Crystal record: Cr4MnFeB4 (P4/m)

This crystal was modelled from Mo4MnFeB4 (P4/m; itself made from W2MnB2 by substitution) by replacing Mo by Cr.

The geometry is from PBEsol (GPAW, 550 eV cutoff) under symmetry constraints. Single-point runs followed with r2SCAN (VASP). Values from the machine-learned potential SevenNet-l3i5 and PBE (VASP) follow a separate relaxation.

Computing times, on virtual CPUs of a shared server
Method | k-points | One run
PBEsol (GPAW) | 6×6×11 | 2.8 min on 8 CPUs
PBE (VASP) | 6×6×11 | not given
r2SCAN (VASP) | 6×6×11 | not given
SevenNet-l3i5 | n/a | 1.4 s on 1 CPU
One run is the wall time to compute the 10-atom cell from scratch, at fixed geometry with those k-points, plus any analysis of its bands, orbitals and charges, which differs between methods.

The density of states is a broadened average over interpolated bands, and can be 20% or more from the value at the Fermi level itself. The formation energy's elemental references include antiferromagnetic fcc Mn. Bulk Cr4MnFeB4 was computed with parallel spins. At its relaxed geometry under PBEsol, one antiparallel start ends within 15 meV per magnetic atom, so the true order is left open.

data_Cr4MnFeB4
_symmetry_space_group_name_H-M 'P4/m'
_symmetry_Int_Tables_number 83
_cell_length_a 5.457
_cell_length_b 5.457
_cell_length_c 2.886
_cell_angle_alpha 90
_cell_angle_beta 90
_cell_angle_gamma 90
loop_
_atom_site_label
_atom_site_fract_x
_atom_site_fract_y
_atom_site_fract_z
B1 0.1164 0.3828 0
Mn1 0 0 0
Fe1 0.5 0.5 0
Cr1 0.3262 0.1744 0.5

At 0 K, SevenNet-l3i5 finds no imaginary vibration in a supercell of 80 atoms.

Property | PBEsol | SevenNet-l3i5 | r2SCAN | PBE
Formation energy (eV/atom) | −0.477 | −0.482 | n/a | −0.419
Spin moment per atom (μB) | 0.30 | n/a | 0.55 | 0.36
Volume per atom (Å³) | 8.59 | 8.93 | n/a | 8.80
Bulk modulus (GPa) | n/a | 301 | n/a | n/a
Density of states at E_F (states/eV per atom) | 0.77 | n/a | 0.56 | 0.79

It has no band gap in PBEsol, and the states at the Fermi level are mainly Cr d and Mn d.